Crystal record: CsScHf2O6 (P4/mmm)

This crystal was built from KYHf2O6 (P4/mmm; itself made from SrTiO3 by substitution) by replacing K by Cs, then replacing Y by Sc.

Method
We optimised the atoms and lattice with plane-wave PBE in VASP, keeping the symmetry. We then ran SCAN (VASP) on the result. For comparison we relaxed it with the machine-learned potential MACE-MPA-0.

Computing times, on virtual CPUs of a shared server
Method | k-points | One run
PBE (VASP) | 6×6×3 | 1.7 min on 1 CPU
SCAN (VASP) | 6×6×3 | 4.3 min on 1 CPU
MACE-MPA-0 | n/a | under 1 s on 1 CPU
One run is the wall time to compute the 10-atom cell from scratch, at fixed geometry with those k-points, plus any analysis of its bands, orbitals and charges, which differs between methods.

A machine-learned potential finds that this structure, once disturbed, distorts and gains at least 163 meV per atom.

Structure
The crystal is tetragonal (P4/mmm). Its primitive cell in JSON:
{"lattice_angstrom": [[4.1156, 0.0, 0.0], [0.0, 4.1156, 0.0], [0.0, 0.0, 8.2176]], "species": ["O", "O", "O", "O", "O", "O", "Cs", "Sc", "Hf", "Hf"], "fractional": [[0.0, 0.5, 0.2002], [0.5, 0.0, 0.2002], [0.5, 0.5, 0.0], [0.0, 0.5, 0.7998], [0.5, 0.0, 0.7998], [0.5, 0.5, 0.5], [0.0, 0.0, 0.5], [0.0, 0.0, 0.0], [0.5, 0.5, 0.2422], [0.5, 0.5, 0.7578]]}

Properties
Method | Band gap (eV) | Formation energy (eV/atom) | Volume per atom (Å³) | Highest TO phonon at Γ (cm⁻¹)
PBE | 1.72 | −2.900 | 13.92 | 838
MACE-MPA-0 | n/a | −3.029 | 13.99 | 841
SCAN | 2.07 | n/a | n/a | n/a

In PBE the gap is indirect; the valence edge is mainly O p; the conduction edge is mainly Sc d.

Stability
At 0 K, PBE finds it unstable, with imaginary vibration at the zone centre (down to 264i cm⁻¹).